Relaxed structures from a DFT study of H on O's site in Al2O3 (R-3c)

They can include metastable forms, forms that only their symmetry keeps from distorting, and reference structures, such as a clean host or a free molecule. Many lattices were held, and may come from another functional.

A supercell with the defect (32 Al, 1 H and 47 O atoms, charge +1), relaxed in r2SCAN:
80
Lattice="-4.7539 -8.2341 0 -9.5079 0 0 -4.7539 -2.7447 -8.6536" pbc="T T T"
Al -14.254 -8.224 -8.415
Al -9.511 -8.231 -8.412
Al -11.882 -4.115 -8.405
Al -7.149 -4.124 -8.43
O -13.349 -9.6 -7.571
O -11.153 -8.352 -7.563
O -15.911 -8.325 -7.589
O -8.777 -6.751 -7.573
O -13.53 -6.735 -7.567
O -10.963 -5.49 -7.571
O -6.201 -5.466 -7.566
O -8.785 -4.229 -7.573
O -11.165 -2.625 -7.555
O -6.442 -2.632 -7.588
O -8.581 -9.623 -7.546
O -13.518 -4.194 -7.535
Al -4.835 -2.736 -6.799
Al -11.878 -6.86 -6.732
Al -7.125 -6.835 -6.735
Al -9.502 -2.749 -6.732
Al -11.897 -9.598 -6.252
Al -16.586 -9.541 -6.315
Al -9.509 -5.494 -6.255
Al -14.245 -5.485 -6.242
O -10.184 -9.755 -5.417
O -14.995 -9.718 -5.411
O -12.609 -8.122 -5.404
O -7.847 -8.139 -5.415
O -15.178 -6.854 -5.41
O -10.424 -6.869 -5.406
O -12.6 -5.587 -5.402
O -7.855 -5.604 -5.413
O -10.242 -4.008 -5.407
O -5.431 -3.971 -5.4
H -12.687 -2.745 -5.409
O -8.046 -2.745 -5.409
Al -14.263 -8.229 -4.563
Al -9.491 -8.239 -4.575
Al -7.143 -4.126 -4.566
Al -11.831 -4.182 -4.503
Al -11.879 -6.888 -4.082
Al -7.124 -6.863 -4.085
Al -9.501 -2.74 -4.085
Al -4.835 -2.753 -4.019
O -10.955 -8.256 -3.251
O -6.4 -5.369 -3.254
O -3.827 -4.1 -3.273
O -11.163 -2.863 -3.262
O -4.012 -1.293 -3.281
O -6.209 -8.234 -3.247
O -13.53 -6.97 -3.244
O -8.775 -6.986 -3.25
O -11.158 -5.397 -3.227
O -8.595 -4.123 -3.247
O -6.441 -2.855 -3.229
O -8.786 -1.257 -3.244
Al -9.5 -5.5 -2.402
Al -4.757 -5.492 -2.406
Al -7.149 -1.365 -2.387
Al -2.374 -1.374 -2.412
Al -14.27 -8.232 -1.924
Al -9.512 -8.237 -1.926
Al -11.881 -4.116 -1.895
Al -7.143 -4.115 -1.913
O -7.866 -8.353 -1.096
O -12.617 -8.344 -1.079
O -10.234 -6.754 -1.085
O -5.483 -6.752 -1.075
O -12.812 -5.49 -1.082
O -8.054 -5.49 -1.082
O -10.233 -4.227 -1.079
O -5.482 -4.229 -1.09
O -7.866 -2.628 -1.068
O -3.11 -2.637 -1.085
O -10.431 -1.373 -1.081
O -5.677 -1.372 -1.082
Al -11.881 -6.864 -0.269
Al -7.142 -6.864 -0.251
Al -9.512 -2.742 -0.238
Al -4.761 -2.746 -0.24

A supercell with the defect (64 Al, 1 H and 95 O atoms, charge +1), relaxed in r2SCAN:
160
Lattice="9.5079 -5.4894 -4.3268 0 10.9788 -4.3268 9.5079 5.4894 4.3268" pbc="T T T"
O 10.252 4.039 -7.537
O 10.435 6.842 -7.543
Al 9.428 5.496 -6.798
Al 7.117 6.868 -6.251
Al 11.939 6.923 -6.316
Al 9.521 2.747 -6.246
O 8.78 -1.484 -5.406
O 11.155 0.118 -5.409
O 8.593 1.382 -5.407
O 6.41 2.639 -5.415
O 11.165 2.654 -5.402
O 13.525 4.229 -5.406
O 8.833 4.266 -5.401
O 6.22 5.489 -5.409
H 11.083 5.489 -5.409
O 8.833 6.713 -5.416
O 13.525 6.75 -5.411
O 4.027 6.751 -5.407
O 6.41 8.34 -5.402
O 11.165 8.325 -5.415
O 3.833 9.61 -5.402
O 8.593 9.597 -5.41
Al 9.506 0.001 -4.568
Al 7.117 4.111 -4.566
Al 4.754 8.233 -4.566
Al 9.521 8.231 -4.571
Al 14.26 8.236 -4.565
Al 11.939 4.055 -4.501
Al 9.507 -2.741 -4.087
Al 7.134 1.371 -4.087
Al 11.885 1.354 -4.085
Al 4.749 5.489 -4.085
Al 14.274 5.494 -4.086
Al 2.381 9.608 -4.087
Al 7.137 9.602 -4.086
Al 11.891 9.607 -4.083
Al 16.623 9.597 -4.102
Al 9.428 5.483 -4.019
O 7.865 2.866 -3.257
O 10.435 4.136 -3.274
O 12.608 5.373 -3.263
O 10.252 6.94 -3.28
O 8.06 8.217 -3.253
O 17.331 11.089 -3.258
O 7.865 -2.866 -3.233
O 5.485 -1.262 -3.242
O 10.239 -1.263 -3.245
O 8.055 0 -3.245
O 12.808 0 -3.245
O 5.485 1.262 -3.248
O 10.239 1.263 -3.246
O 14.989 1.262 -3.242
O 12.613 2.843 -3.228
O 5.67 4.113 -3.248
O 15.181 4.118 -3.244
O 3.103 5.378 -3.246
O 7.823 5.379 -3.232
O 0.731 6.987 -3.242
O 5.477 6.972 -3.242
O 14.993 6.975 -3.248
O 3.297 8.238 -3.242
O 12.805 8.23 -3.248
O 17.568 8.251 -3.237
O 5.485 9.493 -3.243
O 10.239 9.481 -3.248
O 14.985 9.496 -3.248
O 3.1 11.095 -3.227
O 7.861 11.086 -3.245
O 12.611 11.09 -3.245
Al 7.134 -1.371 -2.403
Al 11.885 -1.354 -2.405
Al 4.75 2.743 -2.411
Al 9.507 2.741 -2.403
Al 14.272 2.742 -2.394
Al 2.383 6.862 -2.408
Al 7.115 6.871 -2.388
Al 11.889 6.86 -2.403
Al 16.645 6.866 -2.405
Al 4.766 10.974 -2.404
Al 9.51 10.976 -2.405
Al 14.257 10.979 -2.405
Al 4.759 -0.004 -1.925
Al 9.506 -0.001 -1.922
Al 14.262 0.001 -1.923
Al 2.377 4.119 -1.926
Al 7.12 4.114 -1.915
Al 11.891 4.119 -1.892
Al 16.641 4.122 -1.922
Al 4.752 8.232 -1.926
Al 9.504 8.237 -1.92
Al 14.262 8.235 -1.924
Al 7.133 12.351 -1.925
Al 11.883 12.353 -1.92
O 13.338 -1.375 -1.085
O 1.647 -0.11 -1.078
O 6.407 -0.116 -1.082
O 11.155 -0.118 -1.081
O 15.908 -0.113 -1.087
O 4.029 1.48 -1.084
O 8.78 1.484 -1.085
O 13.534 1.484 -1.078
O 18.29 1.48 -1.07
O 1.454 2.743 -1.077
O 6.211 2.74 -1.084
O 10.962 2.747 -1.087
O 15.719 2.749 -1.079
O 4.026 4.006 -1.085
O 8.782 4.009 -1.093
O 13.537 4.009 -1.079
O 6.4 5.602 -1.076
O 11.155 5.6 -1.085
O 15.915 5.606 -1.082
O 3.83 6.864 -1.078
O 8.589 6.86 -1.088
O 13.341 6.858 -1.088
O 6.401 8.125 -1.081
O 11.154 8.117 -1.09
O 8.778 9.717 -1.084
O 13.535 9.718 -1.083
O 6.206 10.979 -1.082
O 10.962 10.979 -1.082
O 8.778 12.24 -1.079
O 6.401 13.832 -1.082
O 11.154 13.84 -1.073
O 8.589 15.098 -1.075
Al 2.383 1.371 -0.272
Al 7.133 1.367 -0.241
Al 11.884 1.37 -0.237
Al 16.628 1.375 -0.249
Al 4.754 5.489 -0.24
Al 9.505 5.49 -0.237
Al 14.267 5.493 -0.238
Al 7.133 9.607 -0.238
Al 11.883 9.604 -0.244
Al 9.504 13.721 -0.243
Al 4.764 2.748 0.23
Al 9.506 2.744 0.242
Al 14.258 2.747 0.247
Al 7.129 6.862 0.247
Al 11.884 6.86 0.241
Al 9.51 10.982 0.241
O 5.673 1.371 1.081
O 10.428 1.371 1.081
O 15.178 1.376 1.084
O 3.105 2.647 1.064
O 7.859 2.633 1.08
O 12.609 2.635 1.084
O 5.481 4.227 1.079
O 10.235 4.228 1.081
O 8.052 5.489 1.082
O 12.806 5.489 1.082
O 10.235 6.751 1.082
O 7.859 8.345 1.083
O 12.609 8.343 1.079
O 10.428 9.608 1.083
O 7.861 10.871 1.082
Al 7.129 4.117 1.917
Al 11.884 4.118 1.923
Al 9.506 8.235 1.921
Al 9.505 5.489 2.401

A supercell with the defect (32 Al, 1 H and 47 O atoms, charge +1), relaxed in HSE06:
80
Lattice="-4.7509 -8.2288 0 -9.5018 0 0 -4.7509 -2.7429 -8.6486" pbc="T T T"
Al -14.244 -8.218 -8.409
Al -9.504 -8.226 -8.406
Al -11.874 -4.112 -8.399
Al -7.144 -4.122 -8.425
O -13.339 -9.593 -7.566
O -15.9 -8.319 -7.585
O -11.145 -8.347 -7.558
O -13.52 -6.73 -7.562
O -8.771 -6.746 -7.569
O -10.955 -5.486 -7.567
O -6.196 -5.462 -7.562
O -8.778 -4.227 -7.568
O -6.437 -2.63 -7.584
O -8.574 -9.616 -7.541
O -13.508 -4.191 -7.53
O -11.157 -2.622 -7.55
Al -4.831 -2.734 -6.797
Al -11.869 -6.856 -6.729
Al -7.12 -6.83 -6.732
Al -9.495 -2.747 -6.729
Al -16.573 -9.533 -6.312
Al -11.888 -9.592 -6.247
Al -14.235 -5.481 -6.237
Al -9.502 -5.491 -6.25
O -14.984 -9.712 -5.408
O -10.176 -9.75 -5.414
O -12.6 -8.117 -5.4
O -7.841 -8.133 -5.413
O -10.416 -6.866 -5.403
O -15.167 -6.85 -5.407
O -12.59 -5.584 -5.398
O -7.849 -5.6 -5.41
O -10.234 -4.006 -5.403
O -5.427 -3.967 -5.397
H -12.681 -2.743 -5.405
O -8.04 -2.743 -5.405
Al -14.253 -8.224 -4.561
Al -9.484 -8.234 -4.573
Al -7.138 -4.123 -4.564
Al -11.821 -4.182 -4.499
Al -11.871 -6.885 -4.079
Al -7.119 -6.858 -4.082
Al -9.494 -2.739 -4.081
Al -4.832 -2.752 -4.015
O -6.395 -5.365 -3.253
O -3.823 -4.098 -3.271
O -11.155 -2.862 -3.261
O -4.008 -1.293 -3.28
O -10.947 -8.252 -3.249
O -6.204 -8.228 -3.245
O -13.521 -6.966 -3.242
O -8.768 -6.982 -3.248
O -11.15 -5.394 -3.225
O -8.589 -4.121 -3.245
O -6.436 -2.854 -3.227
O -8.779 -1.257 -3.242
Al -9.493 -5.497 -2.401
Al -4.753 -5.489 -2.405
Al -7.144 -1.364 -2.386
Al -2.372 -1.374 -2.412
Al -14.26 -8.227 -1.922
Al -9.505 -8.232 -1.924
Al -11.872 -4.113 -1.892
Al -7.137 -4.112 -1.91
O -12.608 -8.339 -1.078
O -7.86 -8.349 -1.095
O -10.227 -6.75 -1.084
O -5.479 -6.748 -1.074
O -12.803 -5.486 -1.081
O -8.048 -5.486 -1.081
O -10.226 -4.224 -1.078
O -5.477 -4.226 -1.089
O -7.861 -2.626 -1.067
O -3.107 -2.635 -1.085
O -10.424 -1.372 -1.08
O -5.672 -1.371 -1.082
Al -11.872 -6.859 -0.27
Al -7.137 -6.86 -0.252
Al -9.505 -2.74 -0.238
Al -4.758 -2.745 -0.24

A supercell with the defect (32 Al, 1 H and 47 O atoms, charge +1), relaxed in PBEsol:
80
Lattice="-4.7727 -8.2666 0 -9.5455 0 0 -4.7727 -2.7555 -8.6721" pbc="T T T"
Al -14.31 -8.256 -8.43
Al -9.548 -8.264 -8.427
Al -11.928 -4.131 -8.42
Al -7.176 -4.14 -8.445
O -8.612 -9.66 -7.563
O -13.399 -9.637 -7.587
O -15.974 -8.358 -7.607
O -11.197 -8.387 -7.579
O -13.584 -6.76 -7.583
O -8.812 -6.775 -7.59
O -11.004 -5.511 -7.588
O -6.222 -5.488 -7.582
O -8.819 -4.248 -7.589
O -11.21 -2.633 -7.57
O -6.468 -2.64 -7.603
O -13.57 -4.213 -7.55
Al -7.153 -6.863 -6.753
Al -4.851 -2.747 -6.815
Al -11.924 -6.888 -6.749
Al -9.538 -2.76 -6.75
Al -16.651 -9.579 -6.324
Al -11.942 -9.636 -6.262
Al -14.301 -5.507 -6.253
Al -9.546 -5.516 -6.265
O -15.052 -9.758 -5.422
O -10.223 -9.795 -5.428
O -12.657 -8.152 -5.415
O -7.877 -8.169 -5.427
O -15.239 -6.882 -5.422
O -10.466 -6.896 -5.418
O -12.648 -5.612 -5.413
O -7.884 -5.628 -5.425
O -10.281 -4.022 -5.419
O -5.452 -3.986 -5.412
H -12.747 -2.755 -5.42
O -8.079 -2.756 -5.42
Al -14.318 -8.262 -4.575
Al -9.529 -8.271 -4.587
Al -7.169 -4.142 -4.579
Al -11.878 -4.198 -4.516
Al -11.925 -6.915 -4.087
Al -7.151 -6.89 -4.091
Al -9.538 -2.751 -4.09
Al -4.851 -2.764 -4.025
O -10.995 -8.289 -3.259
O -6.231 -8.266 -3.254
O -13.584 -7 -3.25
O -8.81 -7.015 -3.256
O -6.425 -5.388 -3.261
O -8.626 -4.14 -3.254
O -3.839 -4.117 -3.278
O -11.208 -2.876 -3.269
O -8.82 -1.26 -3.251
O -4.026 -1.296 -3.289
O -11.202 -5.417 -3.233
O -6.467 -2.868 -3.236
Al -9.537 -5.521 -2.41
Al -4.775 -5.514 -2.414
Al -7.176 -1.37 -2.395
Al -2.382 -1.38 -2.42
Al -14.325 -8.265 -1.925
Al -9.548 -8.27 -1.927
Al -11.927 -4.132 -1.896
Al -7.17 -4.131 -1.914
O -12.665 -8.38 -1.081
O -7.894 -8.389 -1.098
O -10.272 -6.78 -1.087
O -5.503 -6.777 -1.077
O -12.863 -5.511 -1.084
O -8.086 -5.511 -1.084
O -10.271 -4.245 -1.081
O -5.501 -4.247 -1.092
O -7.895 -2.636 -1.07
O -3.12 -2.646 -1.088
O -10.473 -1.378 -1.083
O -5.7 -1.377 -1.085
Al -11.927 -6.891 -0.273
Al -7.17 -6.891 -0.254
Al -9.548 -2.753 -0.241
Al -4.779 -2.757 -0.243
